Relaxed structures from a DFT study of Gd on Si's site in GeSi (F-43m)

They can include metastable forms and reference structures, such as a clean host or a free molecule. Learned potentials proposed many of the starting structures, and made any amorphous part.

A periodic cell (GdGe64Si63, charge -1), relaxed in r2SCAN:
128
Lattice="-11.0936 0 11.0936 0 11.0936 11.0936 -11.0936 11.0936 0" pbc="T T T"
Ge -2.75 2.758 0.008
Ge -2.806 5.563 2.78
Ge -11.089 8.34 2.77
Ge -5.551 8.31 2.768
Ge -13.863 11.09 2.774
Ge -11.155 13.834 2.852
Si -9.684 9.771 4.096
Si -4.176 4.167 4.17
Si -6.943 6.944 4.161
Si -12.519 12.483 4.198
Ge -11.091 5.556 5.544
Ge -8.332 8.378 5.496
Ge -11.092 11.089 5.537
Ge -8.318 2.776 5.553
Ge -2.785 2.78 5.558
Ge -5.568 5.544 5.552
Ge -2.785 8.326 5.553
Ge -11.106 16.657 5.581
Si -4.17 6.931 6.941
Si -9.714 7.003 6.876
Si -12.477 9.702 6.932
Si -6.938 9.716 6.928
Si -15.23 12.464 6.907
Si -9.712 12.483 6.925
Si -6.938 4.158 6.953
Si -12.495 15.261 6.951
Ge -8.357 5.612 8.265
Ge -11.098 8.317 8.319
Ge -5.555 8.328 8.324
Ge -13.865 11.085 8.311
Ge -8.331 11.093 8.319
Ge -2.787 11.104 8.316
Ge -16.626 13.805 8.297
Ge -11.099 13.861 8.32
Ge -5.547 13.865 8.322
Ge -13.882 16.635 8.342
Ge -8.322 16.635 8.319
Ge -11.097 19.395 8.319
Si -9.761 4.216 9.661
Si -12.479 6.92 9.708
Si -6.936 6.934 9.709
Si -15.248 9.701 9.705
Si -9.715 9.706 9.709
Si -4.161 9.714 9.708
Si -18.024 12.387 9.699
Si -12.492 12.481 9.706
Si -6.938 12.477 9.708
Si -15.287 15.25 9.71
Si -9.714 15.253 9.707
Si -12.488 18.031 9.714
Ge -7.477 3.589 10.256
Ge -11.127 5.535 11.144
Ge -19.413 8.333 11.091
Ge -13.865 8.31 11.09
Ge -8.319 8.322 11.091
Ge -2.735 8.368 11.102
Ge -16.634 11.047 11.123
Ge -22.103 11.128 11.14
Ge -11.101 11.095 11.094
Ge -5.551 11.093 11.101
Ge -13.879 13.871 11.088
Ge -8.324 13.865 11.096
Ge -11.095 16.642 11.098
Ge -5.545 16.634 11.095
Ge -16.602 16.694 11.138
Gd -20.406 13.221 11.999
Si -15.262 6.939 12.481
Si -9.713 6.943 12.486
Si -18.039 9.704 12.522
Si -12.488 9.707 12.482
Si -6.937 9.704 12.487
Si -15.261 12.482 12.477
Si -9.712 12.481 12.485
Si -4.157 12.481 12.483
Si -18.002 15.295 12.546
Si -12.488 15.255 12.478
Si -6.937 15.254 12.485
Si -9.707 18.039 12.477
Si -15.207 18.091 12.486
Si -12.438 20.846 12.463
Si -12.506 4.149 12.551
Ge -19.47 11.171 13.752
Ge -8.377 5.537 13.908
Ge -11.106 8.319 13.877
Ge -13.878 11.091 13.871
Ge -8.322 11.093 13.873
Ge -16.647 13.837 13.898
Ge -11.099 13.869 13.87
Ge -5.549 13.862 13.87
Ge -8.327 16.644 13.866
Ge -13.865 16.653 13.863
Ge -16.641 19.409 13.874
Si -18.053 12.425 15.24
Si -15.253 15.263 15.246
Si -12.474 18.035 15.247
Si -12.496 6.933 15.266
Si -15.271 9.707 15.258
Si -9.709 9.704 15.26
Si -12.485 12.479 15.257
Si -6.935 12.481 15.262
Si -20.871 15.249 15.29
Si -9.707 15.255 15.257
Si -18.032 18.015 15.255
Si -15.257 20.796 15.252
Ge -16.642 11.107 16.647
Ge -11.1 11.088 16.647
Ge -19.418 13.856 16.62
Ge -13.866 13.877 16.64
Ge -16.646 16.629 16.645
Ge -19.412 19.404 16.642
Ge -13.87 19.407 16.641
Ge -16.635 22.18 16.638
Si -12.488 9.705 18.039
Si -15.254 12.486 18.023
Si -9.706 12.478 18.029
Si -18.039 15.24 18.022
Si -12.472 15.26 18.03
Si -20.806 18.03 18.034
Si -15.257 18.02 18.03
Si -18.026 20.794 18.024
Ge -11.12 13.832 19.423
Ge -13.871 16.628 19.419
Ge -16.643 19.405 19.418
Ge -19.449 22.138 19.406
Si -12.473 12.419 20.822
Si -15.247 15.238 20.814
Si -18.035 18.023 20.808
Si -20.848 20.784 20.802

A periodic cell (GdGe27Si26, charge -1), relaxed in r2SCAN:
54
Lattice="-8.3202 0 8.3202 0 8.3202 8.3202 -8.3202 8.3202 0" pbc="T T T"
Ge -2.748 2.77 0.021
Ge -5.521 2.788 2.783
Ge -8.308 5.533 2.8
Ge -11.069 8.359 2.846
Ge -8.282 11.076 2.921
Si -6.893 6.965 4.115
Si -4.125 4.172 4.179
Si -9.69 9.747 4.244
Ge -8.292 2.766 5.545
Ge -5.557 5.557 5.522
Ge -11.057 5.523 5.564
Ge -8.289 8.287 5.556
Ge -13.782 8.358 5.556
Ge -11.037 11.134 5.598
Si -4.155 6.925 6.926
Si -12.392 9.743 6.94
Si -6.913 9.707 6.932
Si -6.849 4.132 6.954
Si -9.658 6.902 6.962
Si -9.662 12.554 6.967
Ge -0.756 7.54 7.551
Ge -13.822 5.535 8.323
Ge -8.271 5.494 8.348
Ge -11.065 8.285 8.329
Ge -5.529 8.309 8.323
Ge -13.746 11.054 8.338
Ge -8.3 11.096 8.32
Ge -11.091 13.889 8.38
Gd -7.686 1.366 8.986
Si -6.898 6.917 9.722
Si -12.503 6.968 9.732
Si -9.689 9.705 9.704
Si -4.142 9.698 9.725
Si -12.472 12.48 9.712
Si -6.917 12.492 9.709
Si -9.657 4.137 9.783
Si -9.709 15.277 9.788
Ge -14.111 8.388 10.831
Ge -11.098 5.56 11.071
Ge -8.299 8.307 11.089
Ge -11.117 11.053 11.089
Ge -13.834 13.842 11.112
Si -12.637 9.647 12.31
Si -9.695 6.931 12.472
Si -6.9 9.697 12.479
Si -9.71 12.448 12.469
Si -15.227 12.5 12.496
Si -12.444 15.249 12.503
Ge -11.221 8.316 13.725
Ge -13.846 11.061 13.833
Ge -16.568 13.904 13.871
Si -9.843 9.713 15.103
Si -12.467 12.454 15.244
Si -15.154 15.285 15.25

A periodic cell (GdGe64Si63, atomic moments summing to 0.6 μB), relaxed in r2SCAN:
128
Lattice="-11.0936 0 11.0936 0 11.0936 11.0936 -11.0936 11.0936 0" pbc="T T T"
Ge -5.55 5.552 0.001
Ge -5.552 2.778 2.777
Ge -8.323 5.561 2.773
Ge -2.802 5.584 2.784
Ge -5.553 8.331 2.777
Ge -11.086 8.356 2.77
Ge -0.227 2.8 2.999
Si -9.688 9.778 4.107
Si -4.173 4.173 4.166
Si -6.941 6.952 4.162
Si -12.585 12.419 4.266
Ge -8.32 2.781 5.543
Ge -11.094 5.562 5.538
Ge -8.328 8.382 5.505
Ge -8.314 13.853 5.54
Ge -2.813 2.789 5.591
Ge -5.558 5.559 5.552
Ge -0.006 5.582 5.578
Ge -13.867 8.32 5.55
Ge -2.775 8.333 5.557
Ge -11.086 11.077 5.568
Si -6.937 4.164 6.938
Si -4.164 6.944 6.939
Si -9.716 6.999 6.881
Si -6.932 9.723 6.93
Si -15.253 12.462 6.933
Si -9.71 12.489 6.939
Si -12.483 15.267 6.949
Si -12.477 9.696 6.95
Ge -8.33 5.621 8.258
Ge -2.777 5.559 8.334
Ge -16.64 8.315 8.323
Ge -11.093 8.311 8.334
Ge -5.547 8.337 8.325
Ge -13.861 11.091 8.324
Ge -8.322 11.098 8.322
Ge -16.627 13.843 8.312
Ge -11.094 13.873 8.328
Ge -5.546 13.87 8.322
Ge -11.093 19.425 8.335
Si -9.736 4.22 9.631
Si -12.472 6.907 9.717
Si -6.933 6.95 9.71
Si -15.238 9.694 9.707
Si -9.708 9.713 9.709
Si -4.152 9.724 9.71
Si -17.977 12.347 9.663
Si -12.48 12.486 9.711
Si -6.935 12.486 9.71
Si -15.256 15.258 9.715
Si -9.708 15.265 9.712
Si -12.479 18.043 9.718
Ge -7.627 3.365 10.403
Ge -11.093 5.525 11.145
Ge -19.412 8.344 11.097
Ge -13.853 8.308 11.098
Ge -8.319 8.331 11.098
Ge -2.721 8.386 11.104
Ge -16.609 11.045 11.135
Ge -11.093 11.095 11.097
Ge -5.547 11.099 11.097
Ge -13.861 13.875 11.097
Ge -8.32 13.873 11.096
Ge -2.767 13.854 11.089
Ge -16.575 16.716 11.108
Ge -11.088 16.655 11.101
Ge -22.076 11.195 11.161
Gd -20.534 13.343 12.23
Si -12.522 4.156 12.529
Si -9.708 6.949 12.486
Si -15.269 6.953 12.481
Si -18.047 9.723 12.522
Si -12.481 9.713 12.482
Si -6.93 9.713 12.486
Si -15.244 12.487 12.481
Si -9.706 12.488 12.482
Si -4.164 12.489 12.486
Si -17.949 15.314 12.515
Si -12.474 15.267 12.482
Si -6.937 15.264 12.485
Si -15.195 18.097 12.489
Si -9.706 18.051 12.482
Si -12.419 20.879 12.467
Ge -19.476 11.184 13.764
Ge -8.367 5.527 13.873
Ge -11.096 8.33 13.874
Ge -13.866 11.095 13.873
Ge -8.322 11.095 13.868
Ge -2.795 11.075 13.864
Ge -16.632 13.839 13.895
Ge -11.091 13.872 13.868
Ge -13.856 16.657 13.867
Ge -16.65 19.402 13.871
Si -18.045 12.432 15.243
Si -15.246 15.269 15.249
Si -12.471 18.052 15.246
Si -12.484 6.948 15.261
Si -15.256 9.715 15.259
Si -9.704 9.713 15.258
Si -12.477 12.488 15.253
Si -6.935 12.484 15.256
Si -20.849 15.247 15.296
Si -9.706 15.267 15.252
Si -18.033 18.001 15.251
Si -15.27 20.788 15.256
Ge -16.632 11.11 16.647
Ge -11.095 11.096 16.642
Ge -5.551 11.089 16.639
Ge -13.86 13.876 16.639
Ge -16.641 16.631 16.645
Ge -19.414 19.401 16.631
Si -12.48 9.719 18.037
Si -15.249 12.492 18.026
Si -9.702 12.486 18.021
Si -18.035 15.252 18.028
Si -12.472 15.268 18.026
Si -20.799 18.048 18.047
Si -15.253 18.026 18.028
Si -18.026 20.787 18.018
Ge -8.357 11.046 19.391
Ge -13.87 11.113 19.411
Ge -11.115 13.839 19.41
Ge -19.412 16.645 19.417
Ge -13.868 16.633 19.418
Si -12.465 12.435 20.823
Si -15.254 15.253 20.81
Si -18.034 18.039 20.808
Si -20.838 20.819 20.828

A periodic cell (GdGe27Si26, atomic moments summing to 0.6 μB), relaxed in r2SCAN:
54
Lattice="-8.3202 0 8.3202 0 8.3202 8.3202 -8.3202 8.3202 0" pbc="T T T"
Ge -8.308 5.54 2.768
Ge -2.838 5.584 2.766
Ge -0.431 3.032 3.216
Si -6.9 6.985 4.077
Si -4.167 4.141 4.156
Si -9.778 9.549 4.231
Ge -5.558 5.596 5.474
Ge -2.772 8.306 5.547
Ge -8.29 8.236 5.565
Ge -11.106 11.045 5.553
Ge -5.531 11.027 5.552
Ge -8.313 13.899 5.617
Si -6.933 4.176 6.838
Si -9.7 6.855 6.939
Si -4.146 6.908 6.922
Si -12.428 9.535 6.88
Si -6.939 9.67 6.941
Si -9.709 12.458 6.94
Ge -5.014 3.136 7.798
Ge -8.297 5.476 8.349
Ge -5.538 8.278 8.314
Ge -2.775 11.027 8.309
Ge -8.318 11.065 8.322
Ge -11.024 13.912 8.334
Ge -5.549 13.858 8.328
Ge -11.071 8.229 8.354
Ge -16.506 8.431 8.451
Gd -15.223 10.661 9.645
Si -9.793 4.164 9.716
Si -6.932 6.908 9.71
Si -12.554 6.972 9.743
Si -9.698 9.67 9.701
Si -4.165 9.669 9.716
Si -12.387 12.493 9.717
Si -6.932 12.463 9.705
Si -9.628 15.298 9.68
Ge -13.995 8.445 10.952
Ge -8.327 8.278 11.104
Ge -11.084 11.027 11.113
Ge -5.549 11.064 11.091
Ge -13.896 13.794 11.078
Ge -11.112 16.553 11.067
Si -9.717 6.902 12.495
Si -12.505 9.619 12.453
Si -6.924 9.668 12.476
Si -9.684 12.452 12.465
Si -12.487 15.173 12.476
Si -15.261 12.482 12.574
Ge -8.332 11.026 13.864
Ge -11.094 13.792 13.868
Ge -13.902 16.546 13.85
Si -9.678 9.618 15.284
Si -12.496 12.445 15.273
Si -15.288 15.286 15.33

A periodic cell (GdGe27Si26, atomic moments summing to 0.6 μB), relaxed in r2SCAN:
54
Lattice="-8.3202 0 8.3202 0 8.3202 8.3202 -8.3202 8.3202 0" pbc="T T T"
Ge -8.288 5.549 2.757
Ge -8.532 11.114 3.031
Si -6.898 7.052 4.022
Si -4.147 4.165 4.125
Si -9.79 9.595 4.236
Ge -5.53 5.663 5.407
Ge -8.283 8.271 5.547
Ge -5.504 11.041 5.536
Ge -11.122 11.069 5.558
Ge -8.307 13.854 5.572
Si -6.908 4.238 6.79
Si -9.667 6.867 6.921
Si -4.128 6.935 6.908
Si -12.449 9.526 6.876
Si -6.914 9.686 6.927
Si -9.693 12.455 6.932
Ge -4.836 3.32 7.616
Ge -13.83 5.53 8.303
Ge -8.28 5.49 8.339
Ge -11.038 8.241 8.335
Ge -5.52 8.299 8.307
Ge -8.29 11.076 8.312
Ge -11.011 13.92 8.315
Ge -16.479 8.365 8.394
Gd -15.123 10.639 9.336
Si -9.723 4.14 9.737
Si -6.906 6.917 9.696
Si -12.51 6.963 9.717
Si -9.675 9.684 9.686
Si -4.131 9.68 9.701
Si -12.386 12.496 9.721
Si -6.906 12.479 9.691
Si -9.615 15.305 9.672
Ge -13.961 8.487 10.879
Ge -11.106 5.578 11.07
Ge -8.304 8.287 11.086
Ge -11.058 11.038 11.101
Ge -5.523 11.075 11.069
Ge -13.9 13.788 11.075
Ge -11.091 16.571 11.067
Si -12.49 9.629 12.427
Si -12.469 15.167 12.447
Si -9.689 6.914 12.485
Si -6.898 9.681 12.454
Si -15.264 12.448 12.531
Si -9.662 12.463 12.461
Ge -11.073 8.328 13.849
Ge -13.893 16.532 13.81
Ge -8.296 11.033 13.855
Ge -11.07 13.807 13.858
Si -9.646 9.621 15.275
Si -12.453 12.435 15.256
Si -15.27 15.23 15.272
Ge -11.049 11.041 16.63

A periodic cell (GdGe64Si63, atomic moments summing to 0.6 μB), relaxed in r2SCAN:
128
Lattice="-11.0936 0 11.0936 0 11.0936 11.0936 -11.0936 11.0936 0" pbc="T T T"
Ge -11.093 8.349 2.764
Ge -5.573 8.337 2.765
Ge -0.225 2.811 3.015
Si -9.696 9.793 4.084
Si -4.177 4.172 4.155
Si -6.951 6.952 4.152
Si -12.591 12.416 4.257
Ge -5.565 5.558 5.54
Ge -2.787 8.327 5.541
Ge -8.339 8.389 5.484
Ge -8.317 13.849 5.537
Ge -2.82 2.787 5.58
Ge -0.013 5.578 5.574
Ge -11.094 11.075 5.559
Si -6.945 4.162 6.925
Si -4.171 6.94 6.93
Si -9.723 7.005 6.865
Si -12.486 9.693 6.941
Si -6.942 9.72 6.918
Si -15.257 12.459 6.925
Si -9.717 12.486 6.931
Si -12.49 15.261 6.941
Ge -8.331 5.63 8.24
Ge -2.786 5.551 8.324
Ge -11.1 8.309 8.326
Ge -5.558 8.332 8.314
Ge -0.009 8.319 8.318
Ge -13.867 11.087 8.319
Ge -8.328 11.096 8.314
Ge -16.634 13.84 8.296
Ge -11.101 13.867 8.321
Ge -5.549 13.864 8.317
Ge -8.321 16.641 8.319
Si -9.734 4.23 9.61
Si -17.984 12.35 9.647
Si -12.481 6.905 9.707
Si -6.94 6.947 9.705
Si -15.245 9.691 9.701
Si -9.714 9.71 9.7
Si -4.163 9.717 9.699
Si -12.485 12.479 9.706
Si -6.941 12.483 9.703
Si -15.265 15.25 9.706
Si -9.713 15.259 9.704
Si -12.488 18.035 9.707
Ge -7.652 3.343 10.421
Ge -11.1 5.522 11.132
Ge -5.499 5.606 11.101
Ge -19.417 8.337 11.088
Ge -13.86 8.305 11.092
Ge -8.327 8.328 11.091
Ge -2.744 8.366 11.092
Ge -16.62 11.045 11.122
Ge -22.108 11.135 11.14
Ge -11.096 11.091 11.092
Ge -5.55 11.097 11.089
Ge -2.765 13.845 11.086
Ge -13.867 13.869 11.088
Ge -8.325 13.869 11.09
Ge -11.096 16.647 11.091
Ge -5.552 16.638 11.087
Gd -20.647 13.325 12.149
Si -12.524 4.153 12.527
Si -9.714 6.942 12.476
Si -15.282 6.956 12.473
Si -18.067 9.736 12.509
Si -12.486 9.709 12.474
Si -6.935 9.71 12.476
Si -15.252 12.483 12.471
Si -9.711 12.484 12.476
Si -4.168 12.484 12.48
Si -17.964 15.297 12.514
Si -12.483 15.262 12.474
Si -6.941 15.26 12.478
Si -9.714 18.045 12.472
Si -15.213 18.081 12.481
Si -12.446 20.848 12.459
Ge -19.503 11.219 13.731
Ge -8.373 5.522 13.867
Ge -13.903 5.586 13.867
Ge -11.101 8.325 13.864
Ge -5.565 8.305 13.863
Ge -13.873 11.091 13.863
Ge -8.326 11.091 13.861
Ge -2.8 11.07 13.856
Ge -16.635 13.835 13.89
Ge -11.099 13.869 13.861
Ge -5.556 13.869 13.864
Ge -13.863 16.652 13.86
Ge -8.331 16.651 13.857
Si -15.268 9.713 15.247
Si -9.71 9.708 15.249
Si -18.058 12.433 15.228
Si -12.483 12.482 15.245
Si -6.94 12.48 15.247
Si -15.25 15.264 15.244
Si -9.712 15.262 15.243
Si -18.04 17.997 15.243
Si -12.476 18.044 15.241
Si -15.275 20.783 15.248
Si -12.487 6.944 15.253
Si -20.848 15.251 15.299
Ge -8.328 8.303 16.624
Ge -16.646 11.107 16.632
Ge -11.102 11.089 16.633
Ge -5.556 11.085 16.63
Ge -13.867 13.868 16.634
Ge -8.326 13.87 16.627
Ge -16.646 16.627 16.639
Ge -11.098 16.649 16.627
Ge -13.873 19.408 16.637
Si -12.49 9.709 18.023
Si -15.261 12.484 18.016
Si -9.708 12.479 18.01
Si -18.038 15.247 18.024
Si -12.477 15.26 18.02
Si -20.804 18.04 18.039
Si -15.258 18.021 18.021
Si -18.03 20.781 18.008
Ge -8.364 11.039 19.38
Ge -13.88 11.103 19.398
Ge -11.115 13.831 19.405
Ge -13.875 16.625 19.41
Ge -16.643 19.404 19.409
Si -12.472 12.422 20.813
Si -15.254 15.245 20.806
Si -18.035 18.033 20.802
Si -20.843 20.798 20.808

A periodic cell (GdGe27Si26, charge +1), relaxed in HSE06:
54
Lattice="-8.3202 0 8.3202 0 8.3202 8.3202 -8.3202 8.3202 0" pbc="T T T"
Ge -2.839 5.612 2.775
Ge -0.49 2.965 3.266
Si -4.19 4.167 4.127
Si -6.923 6.992 4.079
Si -9.831 9.489 4.287
Ge -5.543 5.617 5.472
Ge -2.774 2.831 5.552
Ge -8.285 8.227 5.611
Ge -5.531 11.02 5.554
Ge -8.318 13.937 5.62
Si -6.903 4.155 6.824
Si -12.353 9.484 6.816
Si -9.685 6.809 6.949
Si -4.147 6.928 6.921
Si -6.936 9.682 6.955
Si -9.671 12.49 6.968
Ge -5.043 2.978 7.817
Ge -2.697 5.62 8.318
Ge -5.543 8.278 8.318
Ge -2.779 11.022 8.305
Ge -8.303 11.074 8.335
Ge -5.543 13.857 8.318
Ge -8.271 5.441 8.364
Ge -11.021 8.222 8.356
Ge -16.491 8.456 8.47
Si -9.807 4.152 9.731
Si -6.931 6.904 9.705
Si -12.553 6.986 9.715
Si -9.681 9.682 9.704
Si -4.178 9.682 9.71
Gd -15.246 10.778 9.703
Si -12.373 12.474 9.679
Si -6.931 12.487 9.707
Si -9.627 15.313 9.701
Ge -14.012 8.45 10.938
Ge -13.915 13.758 11.045
Ge -2.839 8.226 11.063
Ge -8.318 8.277 11.096
Ge -11.081 11.021 11.108
Ge -5.559 11.073 11.078
Ge -8.318 13.858 11.094
Si -12.516 9.617 12.439
Si -9.715 6.927 12.491
Si -6.925 9.681 12.46
Si -9.689 12.445 12.466
Si -12.499 15.126 12.459
Si -15.282 12.471 12.585
Ge -13.894 16.545 13.802
Ge -11.093 8.323 13.864
Ge -8.331 11.021 13.859
Ge -11.092 13.779 13.866
Si -9.669 9.617 15.289
Si -12.493 12.443 15.266
Si -15.259 15.312 15.333

A periodic cell (GdGe27Si26, net moment 1 μB), relaxed in HSE06:
54
Lattice="-8.3202 0 8.3202 0 8.3202 8.3202 -8.3202 8.3202 0" pbc="T T T"
Ge -2.815 5.539 2.787
Ge -8.566 11.073 3.034
Si -6.94 7.021 4.073
Si -4.189 4.146 4.167
Si -9.831 9.592 4.285
Ge -5.571 5.635 5.454
Ge -5.544 11.029 5.545
Ge -8.323 8.261 5.584
Ge -2.781 8.305 5.554
Ge -11.166 11.067 5.615
Ge -8.334 13.856 5.6
Si -6.963 4.215 6.831
Si -4.164 6.922 6.937
Si -6.948 9.682 6.948
Si -9.702 6.847 6.953
Si -12.496 9.51 6.951
Si -9.724 12.464 6.965
Ge -4.823 3.37 7.603
Ge -5.553 8.293 8.328
Ge -2.767 11.03 8.322
Ge -8.324 11.071 8.333
Ge -5.548 13.842 8.324
Ge -11.008 13.954 8.35
Ge -8.32 5.471 8.383
Ge -11.062 8.219 8.377
Ge -16.484 8.413 8.44
Gd -15.001 10.673 9.437
Si -6.941 6.915 9.717
Si -9.703 9.68 9.712
Si -4.173 9.681 9.722
Si -12.387 12.533 9.746
Si -6.94 12.471 9.713
Si -9.627 15.338 9.719
Si -9.758 4.112 9.765
Si -12.529 6.927 9.753
Ge -13.982 8.42 10.931
Ge -8.338 8.277 11.113
Ge -11.096 11.027 11.122
Ge -5.56 11.069 11.096
Ge -13.933 13.793 11.102
Ge -8.321 13.862 11.097
Ge -11.134 16.58 11.102
Si -9.723 6.897 12.503
Si -12.521 9.609 12.452
Si -6.935 9.677 12.479
Si -15.309 12.436 12.544
Si -9.699 12.462 12.478
Si -12.5 15.165 12.482
Ge -13.923 16.536 13.842
Ge -8.343 11.024 13.874
Ge -11.106 13.795 13.884
Si -9.68 9.607 15.297
Si -12.496 12.425 15.274
Si -15.299 15.246 15.308

A periodic cell (GdGe27Si26, charge -1), relaxed in HSE06:
54
Lattice="-8.3202 0 8.3202 0 8.3202 8.3202 -8.3202 8.3202 0" pbc="T T T"
Ge -2.824 5.512 2.797
Ge -8.396 11.014 2.872
Si -6.939 7.001 4.09
Si -4.182 4.132 4.199
Si -9.745 9.635 4.199
Ge -5.587 5.615 5.486
Ge -5.559 11.039 5.544
Ge -8.33 8.269 5.566
Ge -2.789 8.303 5.563
Ge -11.115 11.005 5.562
Ge -8.347 13.828 5.612
Si -6.995 4.216 6.892
Si -6.959 9.683 6.949
Si -9.715 6.878 6.956
Si -4.177 6.93 6.951
Si -12.518 9.594 6.966
Si -9.762 12.452 6.96
Ge -4.691 3.609 7.473
Ge -5.567 8.3 8.341
Ge -2.763 11.036 8.342
Ge -8.343 11.072 8.331
Ge -5.551 13.838 8.331
Ge -8.364 5.491 8.399
Ge -11.098 8.244 8.363
Ge -16.51 8.361 8.43
Ge -11.048 13.929 8.371
Gd -14.825 10.53 9.236
Si -6.956 6.917 9.734
Si -9.725 9.684 9.718
Si -4.174 9.68 9.734
Si -6.947 12.461 9.718
Si -9.648 15.311 9.721
Si -9.75 4.11 9.796
Si -12.513 6.911 9.763
Si -12.459 12.527 9.782
Ge -13.97 8.38 10.951
Ge -8.353 8.288 11.126
Ge -11.12 11.039 11.13
Ge -5.561 11.069 11.113
Ge -8.328 13.848 11.108
Ge -11.114 16.588 11.109
Ge -13.949 13.816 11.153
Si -9.732 6.887 12.514
Si -12.529 9.607 12.465
Si -6.943 9.68 12.5
Si -15.338 12.438 12.543
Si -9.713 12.459 12.495
Si -12.501 15.198 12.499
Ge -8.35 11.033 13.901
Ge -11.115 13.809 13.895
Ge -13.916 16.557 13.877
Si -9.691 9.603 15.308
Si -12.498 12.419 15.281
Si -15.309 15.225 15.293

A periodic cell (GdGe27Si26, charge +1), relaxed in DD-RSH-CAM:
54
Lattice="-8.3202 0 8.3202 0 8.3202 8.3202 -8.3202 8.3202 0" pbc="T T T"
Ge -2.84 5.613 2.774
Ge -0.504 2.97 3.28
Si -4.189 4.167 4.128
Si -6.921 6.995 4.075
Si -9.837 9.479 4.293
Ge -5.545 5.618 5.471
Ge -2.774 2.827 5.552
Ge -8.281 8.223 5.613
Ge -5.529 11.017 5.551
Ge -8.317 13.938 5.621
Si -6.905 4.154 6.826
Si -12.347 9.473 6.811
Si -9.685 6.807 6.95
Si -4.146 6.926 6.92
Si -6.935 9.683 6.955
Si -9.672 12.49 6.967
Ge -5.029 2.983 7.803
Ge -5.541 8.277 8.317
Ge -2.776 11.02 8.303
Ge -8.303 11.075 8.335
Ge -11.016 13.941 8.32
Ge -5.542 13.856 8.317
Ge -8.271 5.442 8.364
Ge -11.019 8.218 8.36
Ge -16.477 8.463 8.484
Si -9.804 4.152 9.729
Si -6.932 6.907 9.705
Si -12.557 6.988 9.716
Si -9.681 9.683 9.705
Si -4.178 9.683 9.709
Gd -15.245 10.812 9.703
Si -12.374 12.474 9.681
Si -6.931 12.488 9.706
Si -9.622 15.316 9.7
Ge -14.026 8.457 10.924
Ge -13.916 13.759 11.044
Ge -2.841 8.222 11.059
Ge -8.319 8.276 11.097
Ge -11.084 11.019 11.11
Ge -5.559 11.073 11.078
Ge -8.319 13.857 11.095
Si -12.522 9.61 12.433
Si -9.716 6.926 12.492
Si -6.926 9.682 12.46
Si -9.689 12.443 12.466
Si -12.5 15.124 12.458
Si -15.281 12.47 12.583
Ge -5.578 8.221 13.8
Ge -11.093 8.326 13.864
Ge -8.333 11.018 13.862
Ge -11.092 13.778 13.866
Si -9.663 9.61 15.296
Si -12.493 12.441 15.266
Si -15.261 15.315 15.337

A periodic cell (GdGe27Si26, net moment 1 μB), relaxed in DD-RSH-CAM:
54
Lattice="-8.3202 0 8.3202 0 8.3202 8.3202 -8.3202 8.3202 0" pbc="T T T"
Ge -2.813 5.537 2.784
Ge -8.582 11.069 3.051
Si -6.938 7.024 4.068
Si -4.186 4.146 4.165
Si -9.843 9.576 4.296
Ge -5.57 5.636 5.45
Ge -5.541 11.025 5.543
Ge -8.319 8.255 5.587
Ge -2.782 8.305 5.555
Ge -11.169 11.067 5.618
Ge -8.331 13.854 5.599
Si -6.962 4.215 6.829
Si -4.163 6.919 6.937
Si -6.947 9.683 6.948
Si -9.701 6.844 6.956
Si -12.503 9.508 6.957
Si -9.723 12.464 6.963
Ge -4.81 3.385 7.59
Ge -5.552 8.293 8.326
Ge -2.764 11.026 8.32
Ge -8.324 11.072 8.333
Ge -5.547 13.841 8.324
Ge -11.004 13.954 8.349
Ge -8.316 5.469 8.384
Ge -11.062 8.217 8.379
Ge -16.469 8.422 8.454
Gd -15 10.718 9.436
Si -6.941 6.918 9.717
Si -9.703 9.681 9.712
Si -4.173 9.682 9.721
Si -12.387 12.533 9.746
Si -6.941 12.472 9.713
Si -9.622 15.341 9.718
Si -9.754 4.108 9.761
Si -12.533 6.929 9.755
Ge -13.996 8.429 10.915
Ge -8.339 8.277 11.114
Ge -11.099 11.024 11.124
Ge -5.56 11.07 11.095
Ge -13.935 13.791 11.099
Ge -8.322 13.86 11.098
Ge -11.137 16.574 11.098
Si -12.527 9.6 12.446
Si -9.723 6.896 12.504
Si -6.934 9.678 12.479
Si -15.305 12.433 12.541
Si -9.7 12.46 12.479
Si -12.502 15.162 12.481
Ge -13.926 16.534 13.842
Ge -8.345 11.02 13.877
Ge -11.106 13.794 13.884
Si -9.674 9.599 15.303
Si -12.495 12.423 15.273
Si -15.301 15.247 15.311

A periodic cell (GdGe27Si26, charge -1), relaxed in DD-RSH-CAM:
54
Lattice="-8.3202 0 8.3202 0 8.3202 8.3202 -8.3202 8.3202 0" pbc="T T T"
Ge -2.822 5.511 2.792
Ge -8.402 11 2.882
Si -6.938 7.001 4.088
Si -4.178 4.133 4.197
Si -9.755 9.624 4.209
Ge -5.581 5.617 5.483
Ge -5.557 11.036 5.541
Ge -8.327 8.264 5.57
Ge -2.787 8.306 5.562
Ge -11.12 11.004 5.567
Ge -8.342 13.826 5.612
Si -6.993 4.217 6.891
Si -4.175 6.934 6.95
Si -6.958 9.685 6.948
Si -9.715 6.876 6.959
Si -12.529 9.597 6.976
Si -9.761 12.453 6.956
Ge -4.682 3.622 7.463
Ge -5.566 8.302 8.339
Ge -2.76 11.034 8.341
Ge -8.343 11.074 8.33
Ge -5.55 13.84 8.33
Ge -8.361 5.489 8.402
Ge -11.098 8.244 8.365
Ge -16.498 8.366 8.445
Ge -11.046 13.929 8.367
Gd -14.825 10.565 9.232
Si -6.956 6.92 9.733
Si -9.724 9.685 9.718
Si -4.174 9.682 9.733
Si -6.946 12.462 9.717
Si -9.646 15.311 9.721
Si -9.744 4.103 9.796
Si -12.516 6.915 9.765
Si -12.459 12.527 9.78
Ge -13.985 8.387 10.938
Ge -8.355 8.287 11.127
Ge -11.124 11.035 11.13
Ge -5.56 11.071 11.113
Ge -8.329 13.845 11.109
Ge -11.117 16.584 11.107
Ge -13.951 13.814 11.151
Si -9.733 6.884 12.514
Si -12.535 9.601 12.459
Si -6.943 9.681 12.499
Si -15.337 12.433 12.539
Si -9.714 12.456 12.496
Si -12.503 15.196 12.498
Ge -8.351 11.028 13.905
Ge -11.115 13.808 13.895
Ge -13.918 16.558 13.877
Si -9.686 9.596 15.315
Si -12.499 12.417 15.281
Si -15.31 15.228 15.296
